Relaxed structures: TaSe2

Biaxial strain was applied to a sheet of TaSe2 in its plane. Positive strain is tensile. Only the atoms relaxed in the strained cells.

A sheet of TaSe2, -2% biaxial strain in its plane, relaxed in PBEsol (GPAW):
3
Lattice="3.3523 0 0 -1.6761 2.9031 0 0 0 16.3939" pbc="T T F"
Se 0 1.935 6.503
Ta 1.676 0.968 8.197
Se 0 1.935 9.891

A sheet of TaSe2, -1% biaxial strain in its plane, relaxed in PBEsol (GPAW):
3
Lattice="3.3865 0 0 -1.6932 2.9328 0 0 0 16.3939" pbc="T T F"
Se 0 1.955 6.515
Ta 1.693 0.978 8.197
Se 0 1.955 9.879

A sheet of TaSe2, +1% biaxial strain in its plane, relaxed in PBEsol (GPAW):
3
Lattice="3.4549 0 0 -1.7274 2.992 0 0 0 16.3939" pbc="T T F"
Se 0 1.995 6.538
Ta 1.727 0.997 8.197
Se 0 1.995 9.856

A sheet of TaSe2, +2% biaxial strain in its plane, relaxed in PBEsol (GPAW):
3
Lattice="3.4891 0 0 -1.7445 3.0216 0 0 0 16.3939" pbc="T T F"
Se 0 2.014 6.548
Ta 1.745 1.007 8.197
Se 0 2.014 9.845
